Pt3NiAl8 (Cmmm)

Pt3NiAl8 was derived from Pt3CuAl8 (Cmmm; itself made from PtAl2 by substitution) by replacing Cu by Ni.

How was it computed?
Structure relaxed by PBEsol in the program VASP. Relaxed separately: the machine-learned potential SevenNet-0.

Computing times, on virtual CPUs of a shared server
Method | k-points | One run
PBEsol (VASP) | 5×5×8 | 3.9 min on 2 CPUs
SevenNet-0 | n/a | under 1 s on 1 CPU
One run is the wall time to compute the 12-atom cell from scratch, at fixed geometry with those k-points, plus any analysis of its bands, orbitals and charges, which differs between methods.

The density of states is a broadened average over interpolated bands, and can be 20% or more from the value at the Fermi level itself. The properties listed below are for a state with no moment on Ni.

Where are the atoms?
The crystal is orthorhombic (Cmmm). Its primitive cell in POSCAR format:
Pt3NiAl8
1.0
4.136 -5.8437 0
4.136 5.8437 0
0 0 4.1035
Al Ni Pt
8 1 3
Direct
0.8825 0.1175 0.5
0.6271 0.3729 0.5
0.8814 0.6403 0
0.6403 0.8814 0
0.3597 0.1186 0
0.1186 0.3597 0
0.3729 0.6271 0.5
0.1175 0.8825 0.5
0 0 0
0 0.5 0.5
0.5 0 0.5
0.5 0.5 0

What does the calculation predict?
Property | Method and value
Formation energy (eV/atom) | PBEsol gives −0.764, SevenNet-0 gives −0.827
Volume per atom (Å³) | PBEsol gives 16.53, SevenNet-0 gives 16.99
Bulk modulus (GPa) | SevenNet-0 gives 115
Density of states within 0.4 eV of E_F (states/eV per atom) | PBEsol gives 0.41

It has no band gap in PBEsol. The force field EAM has no result, as its cell changes shape by over a third as it relaxes.

What is known of its stability?
At 0 K, SevenNet-0 finds no imaginary vibration in a supercell of 24 atoms.